Tetragonal TiW2Cu from first principles

This crystal was derived from TiNb2Cu (P4mm) by replacing Nb by Mo, then replacing Mo by W.

Method
VASP relaxed the cell in r2SCAN, with PBE PAW potentials (Ti_sv, Cu, W_sv), a 500 eV cutoff, Gaussian smearing of 0.1 eV. That geometry also served for the hybrid HSE06 (VASP) and RPA@r2SCAN (VASP). A copy was also relaxed with PBEsol (VASP).

Computing times, on virtual CPUs of a shared Intel Xeon server
Method | k-points | One run
r2SCAN (VASP) | 12×12×7 | not given
r2SCAN (GPAW) | 12×12×7 | 2.2 min on 4 CPUs
PBEsol (VASP) | 12×12×7 | not given
LAK (VASP) | 12×12×7 | not given
HSE06 (VASP) | 10×10×6 | not given
RPA@r2SCAN (VASP) | n/a | not given
One run is the wall time to compute the 4-atom cell from scratch, at fixed geometry with those k-points, plus any analysis of its bands, orbitals and charges, which differs between methods. HSE06 (VASP) takes its exact exchange from every second k-point along each axis. The RPA's time for a cell covers about twenty starts of its program, on the primitive cell and several k-meshes, which count as one run.

The RPA's numerical error is about 5 meV per atom in a crystal with a clear gap and 15 in one without, or at times three times that, so it doesn't resolve smaller differences. The Fermi velocity is from interpolated bands, which at times puts it 10 to 20% too low. HSE06 tends to make a metal's bands too wide and its moments too large, so a GGA is often nearer to measurement. The density of states is a broadened average over interpolated bands, and can be 20% or more from the value at the Fermi level itself. A review of the runs doubts the volume per atom from LAK (VASP), as the pseudopotential, basis or grid may have caused an error.

Structure
The crystal is tetragonal (P4mm). Its primitive cell in extended XYZ format, in Å:
4
Lattice="3.1954 0 0 0 3.1954 0 0 0 5.8773" pbc="T T T"
Ti 0 0 0.036
Cu 1.598 1.598 1.429
W 0 0 2.925
W 1.598 1.598 4.347

Stability
At 0 K, PBEsol finds no imaginary vibration at the zone centre. In r2SCAN it is unstable against its elements.

Properties
Property | r2SCAN | HSE06 | PBEsol | RPA@r2SCAN
Formation energy (eV/atom) | 0.101 | n/a | 0.076 | 0.127
Volume per atom (Å³) | 15.00 | n/a | 14.71 | n/a
Density of states at E_F (states/eV per atom) | 0.93 | 0.68 | 0.93 | n/a
Highest phonon at Γ (cm⁻¹) | n/a | n/a | 275 | n/a
Mean Fermi velocity (10⁵ m/s) | 2.3 | 3.5 | 2.4 | n/a

It has no band gap in r2SCAN, and the states at the Fermi level are mainly W d and Ti d. It has none in HSE06 either.